Computed properties of Sr3FeRuZnO9 (P3m1)

Sr3FeRuZnO9 was built from Ba3Ru2ZnO9 (P-3m1) by replacing 50% of the Ru by Fe in an ordered pattern, then replacing Ba by Sr.

VASP relaxed the cell in r2SCAN, with PBE PAW potentials (O, Fe, Zn, Sr_sv, Ru_pv), a 520 eV cutoff, Gaussian smearing of 0.1 eV. A copy was also relaxed with PBEsol (VASP).

Computing times, on virtual CPUs of a shared Intel Xeon server
Method | k-points | One run
r2SCAN (VASP) | 7×7×5 | not given
r2SCAN (GPAW) | 7×7×5 | 16 min on 8 CPUs
PBEsol (VASP) | 7×7×5 | not given
HSE06 (VASP) | 4×4×3 | not given
PBEsol+DMFT (w2dynamics) | 8×8×6 | not given
One run is the wall time to compute the 15-atom cell from scratch, at fixed geometry with those k-points, plus any analysis of its bands, orbitals and charges, which differs between methods. DMFT's k-points and times are for primitive cells, which can have fewer atoms, and one run covers its bands and all the iterations of its loop.

A machine-learned potential finds that this structure, once disturbed, distorts and gains at least 6 meV per atom. r2SCAN tends to overstate a metal's moments. r2SCAN often misses the gap of magnetic compounds like this one. The density of states is a broadened average over interpolated bands, and can be 20% or more from the value at the Fermi level itself. Bulk Sr3FeRuZnO9 was computed with one antiparallel order, which can lower its symmetry. At its relaxed geometry under PBEsol, the parallel order ends about 115 meV per magnetic atom higher, and no other order was tried. That test may not hold for r2SCAN, which finds much larger moments.

The crystal is trigonal (P3m1). Its primitive cell in POSCAR format:
Sr3FeRuZnO9
1.0
5.5002 0 0
-2.7501 4.7633 0
0 0 6.7536
O Zn Fe Ru Sr
9 1 1 1 3
Direct
0.4965 0.9931 0.9963
0.0069 0.5035 0.9963
0.4965 0.5035 0.9963
0.1754 0.8246 0.6781
0.8297 0.1703 0.3269
0.1754 0.3507 0.6781
0.8297 0.6594 0.3269
0.6493 0.8246 0.6781
0.3406 0.1703 0.3269
0 0 0.5047
0.3333 0.6667 0.826
0.6667 0.3333 0.1657
0 0 0.9974
0.3333 0.6667 0.335
0.6667 0.3333 0.6672

Method | Formation energy (eV/atom) | Volume per atom (Å³) | Density of states within 0.4 eV of E_F (states/eV per atom)
r2SCAN | −2.171 | 11.80 | 0.16
PBEsol | −2.003 | 11.59 | 0.31

It has no band gap in r2SCAN, and the states at the Fermi level are mainly O p and Ru d. Dynamical mean-field theory (PBEsol+DMFT in w2dynamics; U = 7.2 eV and J = 0.82 eV on Fe d; U = 4.8 eV and J = 0.62 eV on Ru d; a static U of 8 eV on O p) describes the paramagnet at 600 K. Such results depend on U and J, and a gap is typically 0.6 eV off. The paramagnet is an insulator, whose states are 30% Fe and Ru d just below the gap and 67% just above. It has a gap of about 1.0 eV and unscreened d moments of up to 3.0 μB.

At 0 K, the machine-learned potential MACE-MPA-0 finds it unstable, with imaginary vibration at the zone centre (down to 68i cm⁻¹).